Relaxed structures: ZrWN2

The amount of Sn in ZrWN2 was varied, by putting it in place of one Zr atom in cells of 32 and 16 atoms. In each cell the atoms and the lattice relaxed.

Sn substituting for Zr in ZrWN2 (P-6m2), 12.5% Sn, relaxed in PBEsol (VASP):
{"group": "P-6m2", "cell": {"a": 7.307, "c": 8.762}, "sites": [["N", "1c", "1/3", "2/3", 0], ["N", "1d", "1/3", "2/3", 0.5], ["N", "2g", 0, 0, 0.2453], ["N", "3j", 0.3243, 0.1621, 0], ["N", "3k", 0.3315, 0.1658, 0.5], ["N", "6n", 0.0049, 0.5024, 0.2497], ["Sn", "1a", 0, 0, 0], ["W", "2h", "1/3", "2/3", 0.25], ["W", "6n", 0.3504, 0.1752, 0.258], ["Zr", "1b", 0, 0, 0.5], ["Zr", "3j", 0.5019, 0.0038, 0], ["Zr", "3k", 0.0002, 0.5001, 0.5]]}

Sn substituting for Zr in ZrWN2 (P-6m2), 25% Sn, relaxed in PBEsol (VASP):
16
Lattice="-3.5628 0 -4.3903 3.5628 0 -4.3903 -3.5628 -6.5173 0" pbc="T T T"
W -3.563 -4.164 -6.86
N 0 -2.123 -6.86
N -1.781 -5.508 -6.826
W -1.781 -1.201 -6.765
Sn -1.781 -5.545 -4.665
Zr -5.344 -5.323 -4.665
N -3.47 -4.384 -4.665
N -0.093 -4.384 -4.665
Zr -3.541 -2.236 -4.665
Zr -0.022 -2.236 -4.665
N 1.781 -1.092 -4.665
N -1.781 -0.947 -4.665
W -1.781 -1.201 -2.564
N -1.781 -5.508 -2.503
W -3.563 -4.164 -2.47
N 0 -2.123 -2.47

Sn substituting for Zr in ZrWN2 (P-6m2), 25% Sn, relaxed in r2SCAN (VASP):
16
Lattice="-3.5725 0 -4.4192 3.5725 0 -4.4192 -3.5725 -6.5536 0" pbc="T T T"
N -1.786 -5.564 -6.865
W -3.572 -4.152 -6.905
N 0 -2.111 -6.905
W -1.786 -1.225 -6.812
Sn -1.786 -5.574 -4.695
Zr -5.359 -5.351 -4.695
N -3.48 -4.423 -4.695
N -0.092 -4.423 -4.695
Zr -3.545 -2.258 -4.695
Zr -0.028 -2.258 -4.695
N 1.786 -1.096 -4.695
N -1.786 -0.94 -4.695
W -1.786 -1.225 -2.578
N -1.786 -5.564 -2.526
W -3.572 -4.152 -2.486
N 0 -2.111 -2.486
